Relaxed structures: ScNiSb

Hydrostatic pressure was applied to ScNiSb. The atoms and the lattice relaxed at each pressure.

ScNiSb (F-43m), at 2.5 GPa, relaxed in PBEsol (VASP):
{"group": "F-43m", "cell": {"a": 5.994}, "sites": [["Ni", "4d", 0.25, 0.25, 0.75], ["Sb", "4a", 0, 0, 0], ["Sc", "4b", 0, 0, 0.5]]}

ScNiSb (F-43m), at 5 GPa, relaxed in PBEsol (VASP):
{"group": "F-43m", "cell": {"a": 5.956}, "sites": [["Ni", "4d", 0.25, 0.25, 0.75], ["Sb", "4a", 0, 0, 0], ["Sc", "4b", 0, 0, 0.5]]}

ScNiSb (F-43m), at 7.5 GPa, relaxed in PBEsol (VASP):
{"group": "F-43m", "cell": {"a": 5.921}, "sites": [["Ni", "4d", 0.25, 0.25, 0.75], ["Sb", "4a", 0, 0, 0], ["Sc", "4b", 0, 0, 0.5]]}

ScNiSb (F-43m), at 10 GPa, relaxed in PBEsol (VASP):
{"group": "F-43m", "cell": {"a": 5.889}, "sites": [["Ni", "4d", 0.25, 0.25, 0.75], ["Sb", "4a", 0, 0, 0], ["Sc", "4b", 0, 0, 0.5]]}
